Crystal record: Rh2NiCu2Al5 (C2/m)

The starting structure is that of AlCu (C2/m), with 2/5 of the Cu replaced by Rh and 1/5 of the Cu replaced by Ni in one ordered arrangement.

How was it computed?
PBEsol: plane-wave DFT (VASP), gave the structure
SevenNet-0: machine-learned potential, relaxed for itself

Computing times, on virtual CPUs of a shared server
Method | k-points | One run
PBEsol (VASP) | 8×8×8 | 3.3 min on 4 CPUs
LAK (VASP) | 8×8×8 | 7.4 min on 16 CPUs
SevenNet-0 | n/a | under 1 s on 1 CPU
One run is the wall time to compute the 10-atom cell from scratch, at fixed geometry with those k-points, plus any analysis of its bands, orbitals and charges, which differs between methods.

The density of states is a broadened average over interpolated bands, and can be 20% or more from the value at the Fermi level itself. The properties listed below are for a state with no moment on Ni. The k-mesh alone can make changes of about 3% in the density of states, so its trend here is hardly resolved.

Where are the atoms?
Monoclinic, C2/m (No. 12), with a = 11.556 Å, b = 4.008 Å, c = 6.983 Å, β = 122.0°
Al 2d (0, 1/2, 1/2), 4i (0.1451, 0, 0.845), 4i (0.6142, 0, 0.225)
Ni 2a (0, 0, 0)
Cu 4i (0.2518, 0, 0.255)
Rh 4i (0.1146, 0, 0.455)

What does the calculation predict?
Property | Method and value
Formation energy (eV/atom) | PBEsol gives −0.582, SevenNet-0 gives −0.633
Volume per atom (Å³) | PBEsol gives 13.72, SevenNet-0 gives 14.15
Bulk modulus (GPa) | SevenNet-0 gives 133
Density of states at E_F (states/eV per atom) | PBEsol gives 0.31

It has no band gap in PBEsol.

What is known of its stability?
At 0 K, SevenNet-0 finds no imaginary vibration in a supercell of 80 atoms.